Computed properties of NaAlOSe (R3m)

This crystal was built from NaAlSSe (R3m; itself made from PbSe by substitution) by replacing S by O.

Method
Structure relaxed by LDA in the program VASP. Relaxed separately: r2SCAN+D3(BJ) (GPAW) and PBEsol (Quantum ESPRESSO).

Computing times, on virtual CPUs of a shared server
Method | k-points | One run
LDA (VASP) | 9×9×9 | not given
PBEsol (Quantum ESPRESSO) | 9×9×9 | 4.6 min on 1 CPU
r2SCAN+D3(BJ) (GPAW) | 9×9×9 | not given
One run is the wall time to compute the 4-atom cell from scratch, at fixed geometry with those k-points, plus any analysis of its bands, orbitals and charges, which differs between methods.

A machine-learned potential finds that this structure, once disturbed, distorts and gains at least 266 meV per atom.

Structure
The crystal is trigonal, R3m (No. 160, hexagonal axes), with a = 3.291 Å, c = 18.355 Å. Its sites are Na 3a (0, 0, 0.4842); Al 3a (0, 0, 0.0157); O 3a (0, 0, 0.7337); Se 3a (0, 0, 0.2665).

Properties
Property | LDA | r2SCAN+D3(BJ) | PBEsol
Band gap (eV) | 0.00 | 0.11 | 0.00
Formation energy (eV/atom) | −1.584 | −1.579 | −1.419
Volume per atom (Å³) | 14.34 | 14.64 | 14.78
Highest TO phonon at Γ (cm⁻¹) | 461 | n/a | n/a

It has no band gap in LDA.

Stability
At 0 K, LDA finds it unstable against strain.